Relaxed structures from a DFT study of interstitial W in La2O3 (P-3m1)

They can include metastable forms and reference structures, such as a clean host or a free molecule. Learned potentials proposed many of the starting structures, and made any amorphous part.

A periodic cell (La24O36W, charge +4, atomic moments summing to 1.8 μB), relaxed in r2SCAN:
61
Lattice="7.8705 0 -6.1266 -3.9353 6.8161 -6.1266 3.9353 6.8161 6.1266" pbc="T T T"
O 3.979 9.054 -8.286
O 1.965 5.696 -8.126
La 4.073 4.542 -7.726
La 2.015 7.997 -7.668
La 5.849 7.991 -7.415
O 5.874 3.544 -6.248
O 4.085 6.719 -6.191
O 6.031 10.193 -6.244
O 7.871 6.82 -5.935
O 0.002 6.814 -5.691
La 2.196 5.529 -5.023
La -2.22 5.561 -5.025
La 0.019 9.373 -5.033
La 3.93 2.234 -4.602
La 5.962 5.677 -4.551
La 5.866 12.528 -4.602
La 7.962 2.211 -4.542
La 3.828 9.05 -4.543
La 7.833 9.046 -4.545
O -0.012 4.73 -4.163
O -1.801 7.873 -4.183
O 1.808 7.862 -4.17
O 5.928 1.164 -3.922
O 3.931 4.52 -3.917
O 7.893 4.469 -3.938
O 5.821 7.974 -3.944
O 3.94 11.334 -3.92
O 7.847 11.383 -3.915
W 0 6.822 -3.595
O 1.515 5.948 -2.44
O -1.514 5.955 -2.439
O -0.004 8.561 -2.44
O 0.012 2.328 -2.16
O 3.881 9.076 -2.16
O 5.908 5.686 -2.144
O 9.83 5.691 -2.146
O 7.867 9.088 -2.141
O 3.929 2.274 -1.99
O 1.978 12.497 -2.001
La 3.869 4.678 -1.601
La -0.079 11.256 -1.601
La 1.91 1.159 -1.542
La 7.864 4.542 -1.491
La 5.899 7.965 -1.495
La 9.844 7.953 -1.491
La 3.947 11.305 -1.54
La -0.004 4.486 -1.302
La 2.022 7.988 -1.295
O 1.976 3.604 -0.065
O 3.839 6.736 -0.118
O 1.8 10.147 -0.066
O 5.948 3.51 0.022
O 11.701 6.8 0.012
O 5.965 10.146 0.019
O 7.868 6.821 0.113
La 5.942 5.703 1.527
La 1.942 5.739 1.576
La 3.947 9.203 1.583
O 3.961 4.558 2.208
O 2.021 8.016 2.186
O 5.873 7.97 2.205

A periodic cell (La24O36W, charge +2), relaxed in r2SCAN:
61
Lattice="7.8705 0 -6.1266 -3.9353 6.8161 -6.1266 3.9353 6.8161 6.1266" pbc="T T T"
W 3.935 6.818 -8.834
O 5.777 5.745 -8.233
O 2.086 5.759 -8.231
O 3.944 8.95 -8.234
La 3.92 4.358 -7.359
La 6.073 8.034 -7.361
La 1.814 8.061 -7.358
O 3.937 6.82 -6.63
O 5.935 3.306 -6.089
O -0.104 6.841 -6.09
O 5.978 10.305 -6.091
La 7.879 2.345 -4.744
La -1.909 5.64 -4.745
La 5.838 12.468 -4.745
La 4.02 2.176 -4.556
La 1.924 5.632 -4.605
La 5.97 5.669 -4.605
La -0.126 9.07 -4.556
La 3.912 9.153 -4.605
La 7.916 9.206 -4.558
O 3.951 4.563 -4.112
O 1.975 7.931 -4.11
O 5.88 7.958 -4.112
O -0.006 4.55 -3.958
O 7.871 4.539 -3.959
O 3.943 11.366 -3.959
O 6.174 0.986 -3.78
O -2.232 7.795 -3.781
O 7.867 11.673 -3.782
O -0.014 2.316 -2.195
O 3.905 2.322 -2.218
O 9.809 5.648 -2.194
O 1.954 5.661 -2.208
O 5.927 5.681 -2.208
O 7.846 9.038 -2.22
O 0.057 9.093 -2.218
O 3.925 9.109 -2.209
O 2.015 12.491 -2.196
La 1.922 1.141 -1.565
La 7.871 4.446 -1.563
La -0.088 4.595 -1.563
La 9.859 7.912 -1.565
La 0.029 11.401 -1.565
La 4.023 11.411 -1.563
La 3.938 4.573 -1.538
La 1.99 7.936 -1.537
La 5.876 7.943 -1.538
O 3.936 6.82 -0.073
O 5.906 3.501 -0.032
O 0.078 6.776 -0.033
O 5.824 10.18 -0.036
O 2 3.324 0.082
O 7.93 6.889 0.084
O 1.88 10.239 0.079
La 1.969 5.69 1.482
La 5.895 5.678 1.482
La 3.944 9.086 1.482
O 3.936 4.539 2.138
O 1.964 7.956 2.138
O 5.91 7.958 2.137
O 3.938 6.816 5.992

A periodic cell (La24O36W), relaxed in r2SCAN:
61
Lattice="7.8705 0 -6.1266 -3.9353 6.8161 -6.1266 3.9353 6.8161 6.1266" pbc="T T T"
W 3.937 6.818 -9.195
O 2.124 5.774 -8.358
O 5.747 5.772 -8.358
O 3.937 8.912 -8.358
La 3.934 4.491 -7.435
La 1.921 7.984 -7.435
La 5.955 7.98 -7.437
O 5.901 3.412 -6.126
O 0.002 6.816 -6.127
O 5.903 10.223 -6.128
O 3.935 6.818 -5.757
La 7.874 2.332 -4.822
La -1.922 5.653 -4.819
La 5.854 12.469 -4.821
La 4.042 2.189 -4.558
La -0.125 9.039 -4.56
La 7.892 9.223 -4.56
La 2.01 5.691 -4.547
La 5.875 5.715 -4.547
La 3.919 9.051 -4.545
O 7.857 4.526 -3.963
O -0.012 4.568 -3.961
O 3.963 11.361 -3.963
O 6.06 1.047 -3.901
O 3.943 4.475 -3.921
O -2.121 7.865 -3.9
O 1.903 7.981 -3.92
O 5.961 7.996 -3.921
O 7.871 11.538 -3.899
O -0.009 2.344 -2.21
O 3.949 2.25 -2.169
O 9.785 5.639 -2.208
O -0.026 9.091 -2.168
O 7.885 9.112 -2.167
O 2.034 12.473 -2.21
O 1.958 5.679 -2.136
O 5.909 5.675 -2.139
O 3.939 9.098 -2.138
La 1.927 1.132 -1.584
La 7.852 4.412 -1.573
La -0.11 4.63 -1.568
La 9.867 7.922 -1.583
La 0.017 11.4 -1.582
La 4.065 11.413 -1.574
La 3.925 4.521 -1.476
La 1.955 7.976 -1.474
La 5.928 7.954 -1.475
O 2.012 3.381 0.033
O 5.955 3.432 -0.038
O -0.004 6.769 -0.039
O 3.937 6.817 -0.001
O 7.874 6.865 0.034
O 1.921 10.205 0.033
O 5.86 10.257 -0.039
La 1.943 5.679 1.472
La 5.919 5.661 1.471
La 3.948 9.112 1.47
O 3.936 4.537 2.135
O 1.961 7.958 2.136
O 5.911 7.958 2.133
O 3.937 6.818 5.752

A periodic cell (La24O36W, charge +6), relaxed in r2SCAN:
61
Lattice="7.8705 0 -6.1266 -3.9353 6.8161 -6.1266 3.9353 6.8161 6.1266" pbc="T T T"
W 3.953 6.819 -9.188
O 2.539 6.023 -8.14
O 5.346 5.995 -8.134
O 3.964 8.443 -8.143
La 3.919 4.366 -6.965
La 6.092 8.023 -6.972
La 1.845 8.074 -6.966
O 5.921 3.411 -6.125
O 0.016 6.822 -6.12
O 5.914 10.23 -6.128
O 3.948 6.819 -5.607
La 7.92 2.458 -5.278
La -1.815 5.566 -5.286
La 5.754 12.437 -5.281
La 2.002 5.69 -4.454
La 5.897 5.701 -4.453
La 3.949 9.073 -4.453
La 4.13 2.086 -4.435
La -0.236 9.03 -4.439
La 7.964 9.341 -4.437
O 6.492 0.829 -4.111
O -2.503 7.615 -4.107
O 7.872 12.015 -4.109
O 3.945 4.382 -3.981
O 7.882 4.354 -3.992
O -0.161 4.653 -3.987
O 1.846 8.043 -3.981
O 6.064 8.032 -3.976
O 4.13 11.462 -3.992
O 4.126 2.172 -2.137
O 0.023 2.444 -2.142
O 9.712 5.608 -2.146
O 1.944 5.662 -2.124
O 5.949 5.662 -2.127
O -0.159 8.999 -2.14
O 3.959 9.137 -2.125
O 7.892 9.292 -2.134
O 2.126 12.414 -2.14
La 1.966 1.138 -1.672
La 7.81 4.302 -1.69
La -0.166 4.736 -1.69
La 9.872 7.945 -1.666
La 0.024 11.383 -1.672
La 4.212 11.428 -1.694
La 3.936 4.523 -1.462
La 1.97 7.982 -1.46
La 5.951 7.953 -1.458
O 2.105 3.331 0.043
O 6.049 3.48 -0.047
O 0.022 6.704 -0.045
O 3.949 6.829 0.003
O 7.897 6.956 0.047
O 1.856 10.161 0.048
O 5.793 10.306 -0.045
La 1.958 5.688 1.465
La 5.942 5.659 1.462
La 3.971 9.115 1.467
O 3.955 4.509 2.124
O 1.952 7.978 2.133
O 5.957 7.974 2.127
O 3.954 6.821 5.615

A periodic cell (La24O36W, charge +1, atomic moments summing to 0.9 μB), relaxed in r2SCAN:
61
Lattice="7.8705 0 -6.1266 -3.9353 6.8161 -6.1266 3.9353 6.8161 6.1266" pbc="T T T"
W 3.936 6.818 -9.187
O 2.146 5.781 -8.327
O 5.73 5.786 -8.329
O 3.933 8.885 -8.326
La 3.937 4.435 -7.44
La 1.87 8.008 -7.442
La 5.999 8.011 -7.44
O 5.905 3.408 -6.126
O 0 6.823 -6.126
O 5.909 10.228 -6.126
O 3.936 6.816 -5.871
La 7.871 2.383 -4.815
La -1.867 5.627 -4.815
La 5.806 12.442 -4.814
La 4.029 2.188 -4.557
La 2.01 5.688 -4.56
La 5.877 5.716 -4.559
La 3.919 9.048 -4.561
La -0.121 9.052 -4.554
La 7.899 9.212 -4.553
O 7.855 4.541 -3.951
O 0.007 4.562 -3.952
O 3.948 11.349 -3.95
O 6.077 1.033 -3.924
O 3.943 4.484 -3.949
O -2.144 7.854 -3.924
O 1.911 7.978 -3.949
O 5.953 7.991 -3.949
O 7.875 11.566 -3.926
O -0.012 2.331 -2.187
O 3.932 2.261 -2.18
O 9.795 5.643 -2.185
O -0.011 9.1 -2.177
O 7.886 9.095 -2.178
O 2.026 12.481 -2.187
O 1.959 5.683 -2.147
O 5.909 5.673 -2.148
O 3.941 9.099 -2.149
La 1.927 1.134 -1.568
La 7.849 4.425 -1.574
La -0.091 4.626 -1.574
La 9.863 7.92 -1.569
La 0.02 11.4 -1.571
La 4.052 11.402 -1.572
La 3.921 4.541 -1.493
La 5.916 7.946 -1.495
La 1.969 7.97 -1.493
O 1.995 3.39 0.04
O 5.94 3.427 -0.047
O -0.002 6.778 -0.049
O 3.938 6.82 -0.005
O 7.871 6.847 0.041
O 1.935 10.21 0.039
O 5.869 10.245 -0.048
La 1.951 5.683 1.488
La 5.91 5.666 1.488
La 3.946 9.104 1.487
O 3.936 4.538 2.139
O 1.962 7.956 2.141
O 5.909 7.958 2.139
O 3.937 6.82 5.873

A periodic cell (La24O36W, charge +3, atomic moments summing to 0.9 μB), relaxed in r2SCAN:
61
Lattice="7.8705 0 -6.1266 -3.9353 6.8161 -6.1266 3.9353 6.8161 6.1266" pbc="T T T"
W 3.937 6.821 -8.745
O 2.114 5.767 -8.179
O 5.757 5.758 -8.161
O 3.947 8.925 -8.174
La 3.93 4.303 -7.313
La 6.088 8.038 -7.303
La 1.755 8.103 -7.294
O 3.906 6.812 -6.6
O 5.917 3.276 -6.094
O -0.118 6.889 -6.094
O 6.014 10.325 -6.078
La 7.864 2.35 -4.8
La -1.894 5.627 -4.833
La 5.862 12.482 -4.766
La 4.016 2.157 -4.55
La 1.939 5.638 -4.608
La 5.975 5.668 -4.6
La 3.919 9.155 -4.603
La 7.928 9.201 -4.568
La -0.147 9.078 -4.538
O 3.956 4.555 -4.121
O 1.966 7.944 -4.13
O 5.881 7.958 -4.132
O 7.869 4.514 -3.966
O -0.014 4.571 -3.988
O 3.97 11.376 -3.965
O -2.353 7.709 -3.762
O 7.909 11.786 -3.752
O 6.252 0.964 -3.741
O -0.022 2.341 -2.211
O 3.913 2.312 -2.218
O 9.797 5.635 -2.218
O 1.955 5.665 -2.218
O 5.939 5.677 -2.211
O 0.025 9.081 -2.222
O 3.926 9.117 -2.214
O 7.838 9.058 -2.241
O 2.033 12.483 -2.187
La 1.904 1.147 -1.58
La 7.875 4.441 -1.574
La -0.088 4.612 -1.59
La 9.859 7.901 -1.588
La 0.021 11.405 -1.583
La 4.038 11.405 -1.586
La 3.945 4.587 -1.542
La 1.989 7.937 -1.544
La 5.875 7.941 -1.542
O 3.941 6.815 -0.102
O 5.88 3.484 -0.044
O 0.092 6.785 -0.026
O 5.857 10.147 -0.04
O 1.99 3.3 0.098
O 7.958 6.9 0.09
O 1.863 10.249 0.082
La 1.964 5.687 1.469
La 5.903 5.674 1.484
La 3.948 9.088 1.473
O 3.943 4.537 2.126
O 5.906 7.95 2.133
O 1.969 7.955 2.12
O 3.913 6.823 5.936

A periodic cell (La24O36W, charge +5, atomic moments summing to 0.9 μB), relaxed in r2SCAN:
61
Lattice="7.8705 0 -6.1266 -3.9353 6.8161 -6.1266 3.9353 6.8161 6.1266" pbc="T T T"
W 3.953 6.82 -9.188
O 3.918 8.564 -8.157
O 5.423 5.904 -8.139
O 2.544 6.03 -8.148
La 6.031 8.003 -7.05
La 3.943 4.358 -7.026
La 1.856 8.097 -7.013
O 5.92 3.41 -6.124
O 0.018 6.821 -6.124
O 5.918 10.229 -6.126
O 3.963 6.843 -5.632
La 7.898 2.465 -5.222
La -1.824 5.548 -5.239
La 5.811 12.456 -5.201
La 2.011 5.692 -4.48
La 5.904 5.719 -4.468
La -0.219 9.037 -4.466
La 3.956 9.085 -4.463
La 7.952 9.33 -4.454
La 4.145 2.089 -4.435
O 6.415 0.92 -4.107
O -2.507 7.61 -4.1
O 7.922 11.896 -4.095
O 3.95 4.399 -3.982
O 7.884 4.398 -3.995
O -0.122 4.63 -4
O 1.859 8.042 -3.984
O 4.137 11.462 -3.963
O 6.042 8.035 -3.945
O 9.733 5.606 -2.175
O -0.167 8.998 -2.167
O 4.088 2.198 -2.124
O 0.017 2.428 -2.142
O 1.945 5.676 -2.139
O 5.942 5.664 -2.13
O 3.948 9.13 -2.127
O 7.89 9.241 -2.129
O 2.114 12.416 -2.14
La 7.822 4.313 -1.671
La -0.178 4.737 -1.687
La 9.871 7.923 -1.651
La 0.015 11.374 -1.663
La 4.195 11.419 -1.666
La 1.959 1.135 -1.644
La 3.929 4.541 -1.465
La 1.953 7.989 -1.466
La 5.942 7.948 -1.448
O 0.004 6.715 -0.052
O 5.797 10.305 -0.065
O 6.032 3.491 -0.03
O 3.95 6.824 0.003
O 1.874 10.153 0.033
O 2.106 3.334 0.064
O 7.903 6.931 0.057
La 1.961 5.691 1.453
La 5.955 5.656 1.465
La 3.977 9.101 1.467
O 3.962 4.512 2.127
O 1.96 7.977 2.136
O 5.957 7.966 2.142
O 3.941 6.8 5.637

A periodic cell (La48O72W, charge +4, atomic moments summing to 1.8 μB), relaxed in r2SCAN:
121
Lattice="-11.8058 -6.8161 0 0 -13.6322 0 -7.8705 0 12.2532" pbc="T T T"
O -11.805 -13.628 0.031
O -3.933 -13.627 0
O -7.87 -6.815 0.425
La -10.09 -8.092 1.136
La -5.652 -8.095 1.137
La -7.868 -4.247 1.135
La -11.764 -18.204 1.508
La -9.852 -14.713 1.498
La -5.888 -14.716 1.495
La -11.842 -11.395 1.498
La -3.9 -11.391 1.497
La -7.862 -11.306 1.505
La -1.915 -7.963 1.498
La -3.982 -4.557 1.507
La -2.012 -1.144 1.496
O -7.87 -8.902 1.966
O -9.679 -5.767 1.96
O -6.062 -5.765 1.962
O -11.78 -15.925 2.161
O -7.871 -15.875 2.21
O -9.829 -12.458 2.159
O -5.912 -12.462 2.161
O -1.935 -12.498 2.162
O -11.825 -9.099 2.209
O -3.912 -9.095 2.21
O -2.001 -5.686 2.16
O -3.953 -2.29 2.161
W -7.871 -6.811 2.524
O -9.377 -7.679 3.679
O -6.363 -7.68 3.679
O -7.871 -5.076 3.68
O -11.784 -18.182 3.92
O -5.896 -14.751 3.942
O -3.926 -11.365 3.943
O -7.87 -11.333 3.918
O -13.784 -7.949 3.943
O -3.954 -4.551 3.919
O -13.76 -14.779 3.954
O -9.831 -14.745 3.954
O -11.824 -11.36 3.953
La -13.779 -19.309 4.589
La -11.794 -15.891 4.585
La -7.86 -15.878 4.601
La -13.771 -12.505 4.584
La -9.849 -12.487 4.582
La -5.897 -12.495 4.588
La -11.826 -9.087 4.601
La -3.923 -9.101 4.601
La -3.932 -2.259 4.587
La -7.871 -9.185 4.754
La -9.925 -5.623 4.759
La -5.814 -5.624 4.755
O -9.852 -10.089 5.993
O -5.886 -10.116 6.009
O -11.726 -6.876 6.011
O -4.041 -6.889 5.991
O -9.716 -3.455 5.993
O -5.998 -3.439 6.01
O -13.837 -17.045 6.089
O -7.83 -13.681 6.087
O -11.804 -13.628 6.098
O -13.747 -10.159 6.087
O -15.74 -6.811 6.145
O -7.87 -6.812 6.278
La -15.709 -18.178 7.624
La -13.752 -14.781 7.577
La -9.833 -14.739 7.578
La -11.827 -11.365 7.577
La -7.87 -11.376 7.642
La -15.722 -11.347 7.639
La -13.792 -7.971 7.625
La -9.813 -7.934 7.643
La -5.928 -7.933 7.642
La -7.869 -4.567 7.643
La -11.824 -4.531 7.644
La -5.911 -1.101 7.624
O -11.789 -15.92 8.212
O -13.796 -12.496 8.21
O -9.828 -12.469 8.212
O -15.735 -15.916 8.271
O -5.891 -12.471 8.29
O -15.762 -9.085 8.289
O -11.822 -9.08 8.272
O -7.867 -9.137 8.27
O -13.762 -5.695 8.292
O -9.884 -5.652 8.269
O -5.857 -5.646 8.269
O -7.857 -2.254 8.271
O -13.744 -14.748 10.003
O -9.865 -14.748 10.004
O -11.805 -11.388 10.003
O -17.726 -14.739 10.054
O -7.872 -11.376 10.064
O -15.721 -11.348 10.061
O -9.808 -7.944 10.055
O -7.881 -4.567 10.055
O -11.821 -4.527 10.064
O -15.726 -18.191 10.204
O -13.797 -7.95 10.2
O -17.698 -7.925 10.199
La -15.73 -15.805 10.645
La -11.73 -9.139 10.646
La -7.956 -2.304 10.646
La -17.758 -19.266 10.708
La -11.806 -15.884 10.72
La -17.708 -12.481 10.738
La -13.758 -12.499 10.717
La -9.85 -12.501 10.72
La -15.752 -9.148 10.706
La -7.86 -9.088 10.739
La -13.711 -5.654 10.709
La -9.846 -5.681 10.737
O -17.726 -16.961 12.22
O -13.748 -16.946 12.239
O -7.958 -13.653 12.238
O -15.73 -13.625 12.212
O -17.761 -10.271 12.219
O -13.708 -10.283 12.239
O -9.839 -10.232 12.214
O -11.734 -6.833 12.221
O -9.847 -3.397 12.213

A periodic cell (La48O72W, charge +2), relaxed in r2SCAN:
121
Lattice="-11.8058 -6.8161 0 0 -13.6322 0 -7.8705 0 12.2532" pbc="T T T"
O -5.85 -10.222 0.006
O -3.935 -6.819 0.001
O -0.032 -6.772 0.004
O -5.928 -3.459 0.007
O -9.82 -17.12 0.08
O -7.871 -13.635 0.059
O -3.877 -13.58 0.081
O -1.983 -10.278 0.069
O -9.916 -10.201 0.08
O -7.909 -6.782 0.067
O -1.917 -3.394 0.069
La -11.802 -18.077 1.432
La -9.752 -8.007 1.431
La -2.057 -1.185 1.432
La -5.928 -14.771 1.536
La -9.827 -14.748 1.536
La -7.859 -11.383 1.535
La -5.878 -7.967 1.531
La -1.971 -7.926 1.532
La -3.959 -4.561 1.531
La -3.875 -11.387 1.568
La -11.815 -11.296 1.568
La -7.923 -4.585 1.567
O -11.805 -15.879 2.187
O -7.875 -15.922 2.178
O -9.852 -12.486 2.177
O -5.887 -12.493 2.177
O -7.848 -9.105 2.187
O -3.922 -9.099 2.184
O -5.918 -5.69 2.182
O -1.968 -5.665 2.183
O -3.959 -2.286 2.187
O -1.714 -12.643 2.344
O -11.808 -8.797 2.343
O -10.09 -5.831 2.343
W -11.806 -6.819 3.389
O -11.805 -18.313 4.002
O -13.769 -14.776 3.967
O -9.842 -14.782 3.968
O -5.892 -14.765 3.967
O -11.807 -11.406 3.961
O -7.881 -11.353 3.966
O -3.975 -11.339 3.962
O -5.913 -7.955 3.965
O -13.657 -7.886 4.004
O -9.956 -7.888 4.003
O -7.832 -4.523 3.96
O -3.933 -4.538 3.965
La -11.814 -15.959 4.61
La -7.85 -15.879 4.63
La -13.788 -12.523 4.631
La -9.828 -12.528 4.63
La -5.937 -12.492 4.63
La -7.915 -9.058 4.609
La -3.953 -9.065 4.631
La -5.874 -5.68 4.629
La -3.888 -2.252 4.61
La -13.921 -19.226 4.882
La -11.809 -9.261 4.885
La -9.689 -5.597 4.881
O -11.805 -6.816 5.613
O -13.769 -16.97 6.146
O -15.741 -13.634 6.146
O -7.871 -13.633 6.121
O -13.84 -10.26 6.146
O -7.81 -6.856 6.145
O -9.852 -16.977 6.16
O -11.814 -13.64 6.18
O -9.777 -10.249 6.161
O -5.906 -10.216 6.178
O -5.893 -3.411 6.177
O -3.985 -0.044 6.16
La -9.845 -14.767 7.646
La -7.867 -11.357 7.646
La -5.901 -1.144 7.645
La -15.786 -18.15 7.691
La -13.783 -14.757 7.664
La -15.751 -11.376 7.663
La -11.809 -11.416 7.692
La -13.848 -7.992 7.678
La -9.77 -7.998 7.678
La -5.889 -7.954 7.663
La -11.802 -4.463 7.68
La -7.822 -4.52 7.687
O -11.813 -9.058 8.192
O -13.742 -5.693 8.194
O -9.862 -5.702 8.194
O -11.823 -15.896 8.346
O -9.826 -12.502 8.32
O -5.914 -12.506 8.318
O -15.742 -9.109 8.345
O -7.856 -9.08 8.345
O -7.873 -2.259 8.317
O -15.735 -15.899 8.352
O -13.786 -12.495 8.353
O -5.901 -5.693 8.353
O -15.726 -18.193 10.083
O -9.869 -14.781 10.109
O -11.802 -11.341 10.084
O -7.867 -11.331 10.109
O -17.685 -7.973 10.108
O -9.842 -7.966 10.095
O -13.784 -7.946 10.095
O -7.892 -4.55 10.082
O -11.796 -4.541 10.097
O -17.705 -14.783 10.155
O -13.766 -14.759 10.155
O -15.757 -11.361 10.155
La -17.725 -19.331 10.748
La -9.816 -12.503 10.749
La -7.878 -2.25 10.747
La -15.724 -15.917 10.794
La -11.824 -15.904 10.764
La -17.73 -12.509 10.795
La -13.775 -12.476 10.795
La -15.735 -9.106 10.763
La -11.824 -9.091 10.761
La -7.863 -9.075 10.763
La -13.768 -5.668 10.762
La -9.83 -5.693 10.76
O -7.872 -13.634 12.165

A periodic cell (La48O72W), relaxed in r2SCAN:
121
Lattice="-11.8058 -6.8161 0 0 -13.6322 0 -7.8705 0 12.2532" pbc="T T T"
O -9.811 -17.042 0.013
O -7.871 -13.63 0.029
O -3.943 -13.609 0.013
O -9.851 -10.241 0.012
O -2.012 -10.246 0.001
O -7.869 -6.765 0.003
O -1.923 -3.434 0.003
O -3.933 -6.816 0.074
La -11.809 -18.114 1.334
La -9.78 -7.977 1.337
La -2.015 -1.172 1.336
La -5.918 -14.781 1.514
La -9.84 -14.748 1.516
La -7.847 -11.367 1.515
La -3.86 -11.413 1.546
La -11.794 -11.268 1.548
La -5.878 -7.953 1.514
La -1.976 -7.931 1.514
La -7.953 -4.579 1.547
La -3.946 -4.563 1.515
O -11.811 -15.895 2.152
O -7.879 -15.913 2.177
O -1.83 -12.58 2.226
O -9.84 -12.481 2.176
O -5.886 -12.501 2.177
O -7.858 -9.085 2.153
O -3.929 -9.113 2.174
O -11.798 -8.927 2.228
O -9.977 -5.754 2.227
O -5.925 -5.67 2.173
O -1.945 -5.663 2.174
O -3.937 -2.281 2.152
W -11.804 -6.814 3.063
O -11.809 -18.333 3.897
O -13.767 -14.781 3.949
O -13.631 -7.875 3.898
O -9.972 -7.866 3.899
O -5.916 -7.947 3.948
O -3.924 -4.533 3.948
O -9.856 -14.781 3.952
O -5.878 -14.777 3.952
O -11.797 -11.366 3.974
O -3.944 -11.361 3.973
O -7.871 -11.335 3.952
O -7.866 -4.533 3.973
La -11.813 -15.993 4.578
La -7.857 -15.885 4.61
La -13.769 -12.514 4.611
La -9.826 -12.513 4.611
La -5.923 -12.495 4.612
La -3.954 -9.079 4.61
La -7.942 -9.034 4.58
La -5.885 -5.666 4.611
La -3.849 -2.236 4.579
La -13.827 -19.286 4.789
La -11.799 -9.147 4.79
La -9.787 -5.642 4.789
O -13.756 -17.021 6.112
O -9.881 -17.013 6.123
O -11.811 -13.662 6.139
O -7.869 -13.632 6.052
O -13.797 -10.217 6.111
O -9.793 -10.199 6.125
O -5.922 -10.203 6.139
O -7.86 -6.838 6.111
O -3.935 -6.816 6.095
O -5.874 -3.398 6.138
O -3.935 -0.049 6.124
O -11.805 -6.815 6.465
La -13.773 -14.777 7.624
La -9.877 -14.794 7.6
La -15.73 -11.354 7.624
La -7.874 -11.317 7.598
La -5.911 -7.945 7.625
La -5.861 -1.153 7.599
La -15.769 -18.152 7.653
La -11.809 -11.396 7.653
La -13.738 -7.934 7.699
La -9.867 -7.929 7.697
La -11.808 -4.582 7.698
La -7.832 -4.529 7.652
O -15.748 -15.895 8.288
O -11.834 -15.92 8.317
O -13.774 -12.505 8.287
O -9.819 -12.511 8.256
O -5.922 -12.504 8.256
O -15.713 -9.103 8.316
O -11.801 -9.144 8.327
O -7.869 -9.058 8.316
O -13.823 -5.654 8.329
O -5.89 -5.676 8.287
O -9.788 -5.647 8.326
O -7.867 -2.248 8.254
O -15.766 -18.159 10.063
O -17.705 -14.756 10.092
O -13.784 -14.768 10.091
O -9.885 -14.8 10.052
O -15.732 -11.366 10.092
O -11.804 -11.389 10.063
O -7.872 -11.303 10.052
O -17.657 -7.977 10.051
O -13.751 -7.942 10.125
O -9.853 -7.936 10.123
O -11.807 -4.566 10.125
O -7.843 -4.527 10.063
La -17.741 -19.328 10.683
La -11.841 -15.916 10.727
La -9.807 -12.518 10.682
La -15.711 -9.11 10.727
La -7.862 -9.05 10.727
La -7.866 -2.233 10.682
La -15.749 -15.907 10.756
La -17.708 -12.485 10.755
La -13.763 -12.498 10.753
La -11.8 -9.13 10.781
La -13.813 -5.66 10.782
La -9.8 -5.653 10.78
O -7.868 -13.631 11.914
O -13.801 -17.048 12.241
O -13.748 -10.245 12.243
O -7.861 -6.783 12.241

A periodic cell (La48O72W, charge +6), relaxed in r2SCAN:
121
Lattice="-11.8058 -6.8161 0 0 -13.6322 0 -7.8705 0 12.2532" pbc="T T T"
O -7.873 -13.633 0.031
O -11.818 -13.547 0.046
O -5.824 -10.254 0.046
O -2.052 -10.259 0.049
O -7.859 -6.724 0.048
O -5.97 -3.46 0.045
O -1.896 -3.461 0.048
O -9.813 -17.037 0.059
O -3.953 -13.611 0.058
O -9.848 -10.248 0.059
O -3.936 -6.815 0.142
La -11.824 -17.928 0.987
La -9.616 -8.06 0.984
La -2.174 -1.271 0.985
La -9.834 -14.752 1.529
La -5.919 -14.77 1.527
La -11.793 -11.375 1.509
La -7.862 -11.371 1.526
La -3.959 -11.365 1.512
La -5.861 -7.936 1.524
La -1.998 -7.918 1.522
La -3.946 -4.584 1.523
La -7.864 -4.524 1.511
O -1.418 -12.827 2.024
O -11.794 -8.444 2.021
O -10.401 -5.991 2.023
O -11.822 -16.011 2.196
O -7.87 -15.913 2.178
O -9.847 -12.492 2.181
O -5.899 -12.491 2.178
O -3.939 -9.123 2.198
O -7.956 -9.018 2.195
O -5.931 -5.656 2.198
O -1.935 -5.663 2.198
O -3.833 -2.23 2.195
W -11.806 -6.816 3.063
O -13.766 -14.771 3.944
O -9.872 -14.783 3.926
O -5.873 -14.791 3.925
O -3.852 -11.429 3.929
O -11.79 -11.251 3.929
O -7.868 -11.323 3.925
O -5.908 -7.958 3.946
O -7.973 -4.582 3.928
O -3.936 -4.536 3.945
O -11.818 -18.82 4.105
O -13.211 -7.642 4.104
O -10.389 -7.621 4.104
La -11.82 -15.887 4.615
La -7.859 -15.859 4.601
La -13.777 -12.511 4.595
La -9.808 -12.528 4.602
La -5.947 -12.511 4.601
La -7.848 -9.083 4.613
La -3.942 -9.078 4.599
La -5.889 -5.678 4.596
La -3.94 -2.291 4.612
La -13.998 -19.203 5.138
La -11.788 -9.336 5.141
La -9.633 -5.541 5.139
O -7.871 -13.631 5.987
O -13.764 -17.017 6.066
O -9.91 -16.985 6.077
O -11.796 -13.717 6.08
O -13.799 -10.229 6.067
O -9.753 -10.191 6.077
O -5.982 -10.195 6.08
O -7.856 -6.837 6.067
O -3.935 -6.815 6.09
O -5.837 -3.356 6.081
O -3.947 -0.091 6.078
O -11.807 -6.815 6.586
La -13.818 -14.786 7.604
La -9.885 -14.814 7.599
La -15.706 -11.384 7.603
La -7.888 -11.301 7.601
La -5.898 -7.912 7.6
La -5.844 -1.154 7.598
La -15.854 -18.1 7.737
La -11.818 -11.495 7.738
La -13.72 -7.938 7.735
La -9.877 -7.912 7.734
La -11.819 -4.597 7.733
La -7.747 -4.486 7.738
O -15.78 -15.882 8.294
O -11.861 -15.926 8.29
O -13.776 -12.541 8.294
O -9.797 -12.544 8.263
O -5.966 -12.513 8.263
O -11.789 -9.215 8.258
O -15.697 -9.121 8.291
O -7.864 -9.033 8.291
O -5.862 -5.661 8.292
O -13.891 -5.629 8.258
O -9.736 -5.602 8.258
O -7.854 -2.211 8.263
O -15.787 -18.143 10.089
O -13.816 -14.788 10.085
O -9.944 -14.846 10.122
O -17.708 -14.725 10.082
O -15.705 -11.383 10.083
O -11.814 -11.415 10.089
O -7.889 -11.234 10.122
O -17.593 -8.003 10.124
O -13.711 -7.936 10.118
O -9.882 -7.903 10.117
O -11.823 -4.605 10.116
O -7.818 -4.522 10.089
La -17.764 -19.327 10.645
La -11.932 -15.963 10.64
La -9.802 -12.536 10.646
La -15.629 -9.165 10.641
La -7.861 -8.953 10.641
La -7.86 -2.219 10.646
La -15.779 -15.881 10.773
La -17.668 -12.48 10.774
La -13.781 -12.537 10.775
La -11.789 -9.147 10.779
La -13.833 -5.661 10.781
La -9.792 -5.634 10.782
O -7.874 -13.631 11.795
